Trigonal Mg7Se2Te5 from first principles

This crystal was modelled from Hg7Se2Te5 (R3m; itself made from HgTe by substitution) by replacing Hg by Mg.

VASP relaxed the cell in PBE, with PBE PAW potentials (Mg, Se, Te), a 450 eV cutoff, Gaussian smearing of 0.02 eV. A copy was also relaxed with the machine-learned potential PET-OMat-S.

Computing times, on virtual CPUs of a shared server
Method | k-points | One run
PBE (VASP) | 6×6×6 | 5.4 min on 1 CPU
PET-OMat-S | n/a | under 1 s on 1 CPU
One run is the wall time to compute the 14-atom cell from scratch, at fixed geometry with those k-points, plus any analysis of its bands, orbitals and charges, which differs between methods.

Spin-orbit coupling is left out of the properties listed below, though the crystal holds Te.

The crystal is trigonal (R3m). Its primitive cell in extended XYZ format, in Å:
14
Lattice="2.2477 3.8931 0 -2.2477 3.8931 0 0 -2.5954 25.7438" pbc="T T T"
Se 0 0 8.135
Se 0 5.191 1.001
Te 0 5.191 23.223
Te 0 0 19.399
Te 0 2.595 15.573
Te 0 5.191 11.749
Te 0 2.595 4.613
Mg 0 0 0.293
Mg 0 0 22.213
Mg 0 2.595 18.388
Mg 0 5.191 14.562
Mg 0 0 10.729
Mg 0 2.595 7.426
Mg 0 5.191 3.595

At 0 K, PET-OMat-S finds no imaginary vibration in a supercell of 56 atoms.

Property | PBE | PET-OMat-S
Band gap (eV) | 1.81 | n/a
Formation energy (eV/atom) | −0.965 | −0.967
Volume per atom (Å³) | 32.18 | 32.27
Bulk modulus (GPa) | n/a | 36
Harmonic-mean electron mass (m_e) | 0.209 | n/a
Harmonic-mean hole mass (m_e) | 0.55 | n/a

In PBE the gap is direct; the valence edge is mainly Te p. Local-orbital PBE in the program CP2K has no result, as it failed a test of convergence.